Relaxed structures: ScBiSb2Te6

One point defect at a time was put into a sheet of ScBiSb2Te6: Te vacancy (site 2 of 6); Bi-on-Te antisite (site 5 of 6); Sb vacancy (site 1 of 2). The perfect cell has 20 atoms. Its lattice was held, and the atoms relaxed.

A sheet of ScBiSb2Te6, relaxed in r2SCAN:
20
Lattice="4.2738 7.4974 0 -8.5476 0 0 0 0 20.4361" pbc="T T F"
Te -4.274 2.524 6.563
Te 0 2.524 6.563
Te -2.137 6.267 6.55
Te 2.137 6.267 6.55
Sb -4.274 4.993 8.129
Sb 0 4.993 8.129
Sb -6.411 1.302 8.335
Sb -2.137 1.302 8.335
Te -4.274 0.106 10.243
Te 0 0.106 10.243
Te -6.411 3.647 10.296
Te -2.137 3.647 10.296
Sc -4.274 2.451 12.078
Sc 0 2.451 12.078
Bi -2.137 6.261 12.396
Bi 2.137 6.261 12.396
Te -6.411 1.384 13.76
Te -2.137 1.384 13.76
Te -4.274 4.803 13.902
Te 0 4.803 13.902

A neutral Te vacancy (site 2 of 6) in a sheet of ScBiSb2Te6, 20-atom cell, relaxed in r2SCAN:
19
Lattice="4.2738 7.4974 0 -8.5476 0 0 0 0 20.4361" pbc="T T F"
Te -4.274 2.509 6.509
Te -2.124 6.25 6.548
Te 2.124 6.25 6.548
Te 0 2.526 6.603
Sb -4.274 4.926 8.026
Sb 0 5.007 8.183
Sb -6.454 1.292 8.348
Sb -2.093 1.292 8.348
Te -4.274 7.486 10.202
Te -4.274 0.141 10.256
Te -2.08 3.649 10.342
Te 2.08 3.649 10.342
Sc 0 2.221 11.919
Sc -4.274 2.553 12.13
Bi -1.916 6.307 12.447
Bi 1.916 6.307 12.447
Te -6.421 1.456 13.759
Te -2.127 1.456 13.759
Te -4.274 4.923 13.824

A neutral Te vacancy (site 2 of 6) in a sheet of ScBiSb2Te6, 20-atom cell, relaxed in PBEsol:
19
Lattice="4.2148 7.3652 0 -8.4295 0 0 0 0 20.4361" pbc="T T F"
Te -4.215 2.455 6.561
Te 0 2.49 6.591
Te -2.099 6.153 6.585
Te 2.099 6.153 6.585
Sb -4.215 4.858 8.149
Sb 0 4.93 8.249
Sb -6.37 1.247 8.328
Sb -2.06 1.247 8.328
Te -4.215 0.131 10.233
Te -2.065 3.62 10.324
Te 2.065 3.62 10.324
Te -4.215 7.349 10.254
Sc 0 2.248 11.934
Sc -4.215 2.493 12.096
Bi -1.907 6.148 12.383
Bi 1.907 6.148 12.383
Te -6.33 1.439 13.713
Te -2.1 1.439 13.713
Te -4.215 4.794 13.81

A neutral Bi-on-Te antisite (site 5 of 6) in a sheet of ScBiSb2Te6, 20-atom cell, spin-polarized, relaxed in r2SCAN:
20
Lattice="4.2738 7.4974 0 -8.5476 0 0 0 0 20.4361" pbc="T T F"
Bi 0 2.527 6.432
Te -4.274 2.54 6.571
Te -2.138 6.258 6.585
Te 2.138 6.258 6.585
Sb -4.274 4.997 8.186
Sb 0 4.975 8.16
Sb -6.46 1.327 8.254
Sb -2.087 1.327 8.254
Te 0 0.123 10.212
Te -6.409 3.613 10.292
Te -2.138 3.613 10.292
Te -4.274 0.142 10.355
Sc -4.274 2.447 12.142
Sc 0 2.448 12.101
Bi -2.121 6.274 12.369
Bi 2.121 6.274 12.369
Te -6.429 1.373 13.782
Te -2.118 1.373 13.782
Te -4.274 4.795 13.894
Te 0 4.794 13.888

A neutral Bi-on-Te antisite (site 5 of 6) in a sheet of ScBiSb2Te6, 20-atom cell, spin-polarized, relaxed in PBEsol:
20
Lattice="4.2148 7.3652 0 -8.4295 0 0 0 0 20.4361" pbc="T T F"
Bi 0 2.494 6.427
Te -4.215 2.484 6.585
Te -2.105 6.149 6.623
Te 2.105 6.149 6.623
Sb -6.372 1.289 8.237
Sb -2.058 1.289 8.237
Sb 0 4.877 8.239
Sb -4.215 4.913 8.272
Te 0 0.097 10.226
Te -4.215 0.138 10.321
Te -6.322 3.566 10.299
Te -2.107 3.566 10.299
Sc -4.215 2.406 12.117
Sc 0 2.401 12.084
Bi -2.085 6.163 12.331
Bi 2.085 6.163 12.331
Te -6.337 1.385 13.758
Te -2.092 1.385 13.758
Te -4.215 4.695 13.867
Te 0 4.676 13.874
